Relaxed structures: Pt4GeSi3

The amount of Zn in Pt4GeSi3 was varied, by putting it in place of one Si atom (site 1 of 3) in cells of 32 and 16 atoms. In each cell the atoms and the lattice relaxed.

Zn substituting for Si (site 1 of 3) in Pt4GeSi3 (Pm), 8.33% Zn, relaxed in PBE (VASP):
32
Lattice="-5.7165 0 6.079 5.709 0 6.0722 -5.7128 7.2566 0.0034" pbc="T T T"
Pt -2.824 1.824 1.772
Pt -2.936 5.333 1.861
Si 1.082 0 2.518
Si -4.694 3.641 2.554
Ge -1.049 5.428 3.512
Ge -1.06 1.771 3.592
Ge -6.773 5.486 3.596
Pt -3.002 0 4.161
Pt 2.854 0 4.219
Pt -2.927 3.586 4.258
Pt 0.131 0 4.908
Pt -5.704 3.618 4.963
Pt 0.009 3.639 4.959
Si -3.88 1.767 5.612
Si 1.826 1.824 5.557
Si -3.887 5.432 5.56
Si -9.593 5.49 5.615
Zn -1.798 0 6.593
Si 3.898 0 6.562
Si -1.811 3.591 6.562
Si -7.524 3.666 6.565
Pt -5.703 1.794 7.249
Pt 0.078 1.857 7.246
Pt -5.635 5.4 7.249
Pt 0.009 5.462 7.246
Pt -2.828 5.432 7.847
Pt -2.94 1.924 7.937
Si 1.003 0 8.545
Si -4.698 3.615 8.629
Ge -1.053 1.828 9.587
Pt -2.93 3.671 10.333
Pt -0.025 0 11.019

Zn substituting for Si (site 1 of 3) in Pt4GeSi3 (Pm), 16.7% Zn, relaxed in PBE (VASP):
16
Lattice="-5.7009 3.6072 0.0138 5.7009 3.6072 -0.0138 0.0147 -3.6072 -6.1211" pbc="T T T"
Zn -1.78 0 -5.599
Si 3.927 0 -5.649
Pt 0.053 -1.867 -4.942
Pt 0.053 1.867 -4.942
Pt 2.804 1.677 -4.276
Pt -2.896 1.931 -4.262
Si 0.968 0 -3.598
Si 1.133 3.607 -3.578
Ge 4.649 1.741 -2.569
Ge -1.052 1.867 -2.555
Pt -2.985 3.607 -1.861
Pt 2.855 3.607 -1.864
Pt -0.023 0 -1.169
Pt 0.128 3.607 -1.18
Si 1.843 1.792 -0.476
Si 1.843 5.422 -0.476
